Relaxed structures: InGa5P6

In InGa5P6, every P atom was replaced by N, As or Sb. Each began in the structure of InGa5P6, and the atoms and the lattice relaxed within its symmetry.

InGa5As6 (R3), held on the lattice of InGa5P6, relaxed in PBEsol (VASP):
{"group": "R3", "cell": {"a": 6.727, "c": 19.193}, "sites": [["As", "3a", 0, 0, 0.2033], ["As", "3a", 0, 0, 0.5378], ["As", "3a", 0, 0, 0.8798], ["As", "9b", 0.0061, 0.3561, 0.3772], ["Ga", "3a", 0, 0, 0.0033], ["Ga", "3a", 0, 0, 0.6613], ["Ga", "9b", 0.0009, 0.3271, 0.8336], ["In", "3a", 0, 0, 0.3344]]}
